Crystal record: Hf6MoGa2 (P-62m)

This crystal was modelled from Hf6FeGa2 (P-62m) by replacing Fe by Mo.

Structure relaxed by PBEsol in the program VASP. Relaxed separately: the machine-learned potential PET-OMat-S.

Computing times, on virtual CPUs of a shared server
Method | k-points | One run
PBEsol (VASP) | 5×5×9 | 2.6 min on 1 CPU
PET-OMat-S | n/a | under 1 s on 1 CPU
One run is the wall time to compute the 9-atom cell from scratch, at fixed geometry with those k-points, plus any analysis of its bands, orbitals and charges, which differs between methods.

The density of states is a broadened average over interpolated bands, and can be 20% or more from the value at the Fermi level itself.

The crystal is hexagonal (P-62m). Its primitive cell in POSCAR format:
Hf6MoGa2
1.0
7.5152 0 0
-3.7576 6.5084 0
0 0 3.5664
Mo Ga Hf
1 2 6
Direct
0 0 0
0.3333 0.6667 0.5
0.6667 0.3333 0.5
0.2619 0 0.5
0 0.2619 0.5
0.7381 0.7381 0.5
0.6017 0 0
0 0.6017 0
0.3983 0.3983 0

At 0 K, PET-OMat-S finds no imaginary vibration in a supercell of 18 atoms.

Method | Formation energy (eV/atom) | Volume per atom (Å³) | Bulk modulus (GPa) | Density of states at E_F (states/eV per atom)
PBEsol | −0.247 | 19.38 | n/a | 0.84
PET-OMat-S | −0.225 | 20.25 | 111 | n/a

It has no band gap in PBEsol, and the states at the Fermi level are mainly Hf d.